Relaxed structures: Mn2IrCo2CuAl2

In Mn2IrCo2CuAl2, a fraction x of the Cu atoms was replaced by Au. Every composition used one cell of 16 atoms with 2 of these sites, and the atoms and the lattice relaxed.

Mn2IrCo2CuAl2 (P-4m2), spin-polarized, relaxed in r2SCAN (VASP):
{"group": "P-4m2", "cell": {"a": 4.154, "c": 5.88}, "sites": [["Al", "2g", 0, 0.5, 0.2483], ["Co", "1a", 0, 0, 0], ["Co", "1c", 0.5, 0.5, 0.5], ["Cu", "1d", 0, 0, 0.5], ["Ir", "1b", 0.5, 0.5, 0], ["Mn", "2g", 0, 0.5, 0.7459]]}

Mn2IrCo2CuAl2 (P-4m2), spin-polarized, relaxed in PBEsol (VASP):
{"group": "P-4m2", "cell": {"a": 4.118, "c": 5.719}, "sites": [["Al", "2g", 0, 0.5, 0.2556], ["Co", "1a", 0, 0, 0], ["Co", "1c", 0.5, 0.5, 0.5], ["Cu", "1d", 0, 0, 0.5], ["Ir", "1b", 0.5, 0.5, 0], ["Mn", "2g", 0, 0.5, 0.7433]]}

Mn4Ir2Co4CuAuAl4 (I-42m), spin-polarized, relaxed in PBEsol (VASP):
{"group": "I-42m", "cell": {"a": 5.853, "c": 11.699}, "sites": [["Al", "8i", 0.2411, 0.2411, 0.1258], ["Au", "2b", 0, 0, 0.5], ["Co", "4c", 0, 0.5, 0], ["Co", "4e", 0, 0, 0.2558], ["Cu", "2a", 0, 0, 0], ["Ir", "4d", 0, 0.5, 0.25], ["Mn", "8i", 0.2395, 0.2395, 0.875]]}

Mn2IrCo2AuAl2 (P-4m2), spin-polarized, relaxed in r2SCAN (VASP):
{"group": "P-4m2", "cell": {"a": 4.225, "c": 6.015}, "sites": [["Al", "2g", 0, 0.5, 0.2375], ["Au", "1d", 0, 0, 0.5], ["Co", "1a", 0, 0, 0], ["Co", "1c", 0.5, 0.5, 0.5], ["Ir", "1b", 0.5, 0.5, 0], ["Mn", "2g", 0, 0.5, 0.7574]]}

Mn2IrCo2AuAl2 (P-4m2), spin-polarized, relaxed in PBEsol (VASP):
{"group": "P-4m2", "cell": {"a": 4.11, "c": 6.155}, "sites": [["Al", "2g", 0, 0.5, 0.24], ["Au", "1d", 0, 0, 0.5], ["Co", "1a", 0, 0, 0], ["Co", "1c", 0.5, 0.5, 0.5], ["Ir", "1b", 0.5, 0.5, 0], ["Mn", "2g", 0, 0.5, 0.759]]}
